ZrCo2NiSi5 (P3m1)

ZrCo2NiSi5 was modelled from HfCo2NiSi5 (P3m1; itself made from CoSi2 by substitution) by replacing Hf by Zr.

Method
VASP relaxed the cell in r2SCAN, with PBE PAW potentials (Si, Co, Ni, Zr_sv), a 450 eV cutoff, Gaussian smearing of 0.1 eV. A copy was also relaxed with PBEsol (VASP) and the machine-learned potential MACE-MPA-0.

Computing times, on virtual CPUs of a shared AMD EPYC server
Method | k-points | One run
r2SCAN (VASP) | 10×10×4 | 3.8 min on 2 CPUs
PBEsol (VASP) | 10×10×4 | 2.1 min on 1 CPU
OFR2 (VASP) | 10×10×4 | 4.3 min on 1 CPU
MACE-MPA-0 | n/a | under 1 s on 1 CPU
One run is the wall time to compute the 9-atom cell from scratch, at fixed geometry with those k-points, plus any analysis of its bands, orbitals and charges, which differs between methods.

The properties listed below are for a state with no moment on Co or Ni. The density of states is a broadened average over interpolated bands, and can be 20% or more from the value at the Fermi level itself.

Structure
data_ZrCo2NiSi5
_symmetry_space_group_name_H-M 'P3m1'
_symmetry_Int_Tables_number 156
_cell_length_a 3.84
_cell_length_b 3.84
_cell_length_c 9.828
_cell_angle_alpha 90
_cell_angle_beta 90
_cell_angle_gamma 120
loop_
_atom_site_label
_atom_site_fract_x
_atom_site_fract_y
_atom_site_fract_z
Si1 0 0 0.7237
Si2 0.6667 0.3333 0.4161
Si3 0.3333 0.6667 0.5782
Si4 0.3333 0.6667 0.0964
Si5 0 0 0.2568
Co1 0 0 0.03
Co2 0.6667 0.3333 0.6464
Ni1 0.3333 0.6667 0.3372
Zr1 0.6667 0.3333 0.9152

Stability
At 0 K, MACE-MPA-0 finds no imaginary vibration in a supercell of 36 atoms.

Properties
Property | Method and value
Formation energy (eV/atom) | r2SCAN gives −0.436, PBEsol gives −0.556, MACE-MPA-0 gives −0.460
Volume per atom (Å³) | r2SCAN gives 13.94, PBEsol gives 13.85, MACE-MPA-0 gives 14.26
Bulk modulus (GPa) | MACE-MPA-0 gives 162
Density of states at E_F (states/eV per atom) | r2SCAN gives 0.37, PBEsol gives 0.42

It has no band gap in r2SCAN. The tight-binding model GFN1-xTB disagrees on the volume per atom, giving 15.38 Å³.